Relaxed structures: V2Mn3Al

In V2Mn3Al, every V atom was replaced by Nb or Ta. Each began in the structure of V2Mn3Al, and the atoms and the lattice relaxed within its symmetry.

V2Mn3Al (P4/mmm), spin-polarized, relaxed in r2SCAN (VASP) (doubtful):
{"group": "P4/mmm", "cell": {"a": 3.065, "c": 8.837}, "sites": [["Al", "1b", 0, 0, 0.5], ["Mn", "1c", 0.5, 0.5, 0], ["Mn", "2h", 0.5, 0.5, 0.3282], ["V", "2g", 0, 0, 0.1714]]}

V2Mn3Al (P4/mmm), spin-polarized, relaxed in PBEsol (GPAW):
{"group": "P4/mmm", "cell": {"a": 2.874, "c": 8.589}, "sites": [["Al", "1b", 0, 0, 0.5], ["Mn", "1c", 0.5, 0.5, 0], ["Mn", "2h", 0.5, 0.5, 0.3213], ["V", "2g", 0, 0, 0.1693]]}

Nb2Mn3Al (P4/mmm), spin-polarized, relaxed in PBEsol (GPAW):
{"group": "P4/mmm", "cell": {"a": 3.029, "c": 8.794}, "sites": [["Al", "1b", 0, 0, 0.5], ["Mn", "1c", 0.5, 0.5, 0], ["Mn", "2h", 0.5, 0.5, 0.3367], ["Nb", "2g", 0, 0, 0.1749]]}

Nb2Mn3Al (P4/mmm), held on the lattice of V2Mn3Al, spin-polarized, relaxed in r2SCAN (VASP):
{"group": "P4/mmm", "cell": {"a": 3.066, "c": 8.829}, "sites": [["Al", "1b", 0, 0, 0.5], ["Mn", "1c", 0.5, 0.5, 0], ["Mn", "2h", 0.5, 0.5, 0.3429], ["Nb", "2g", 0, 0, 0.1694]]}

Nb2Mn3Al (P4/mmm), held on the lattice of V2Mn3Al, spin-polarized, relaxed in PBEsol (GPAW):
{"group": "P4/mmm", "cell": {"a": 2.874, "c": 8.589}, "sites": [["Al", "1b", 0, 0, 0.5], ["Mn", "1c", 0.5, 0.5, 0], ["Mn", "2h", 0.5, 0.5, 0.3402], ["Nb", "2g", 0, 0, 0.1754]]}
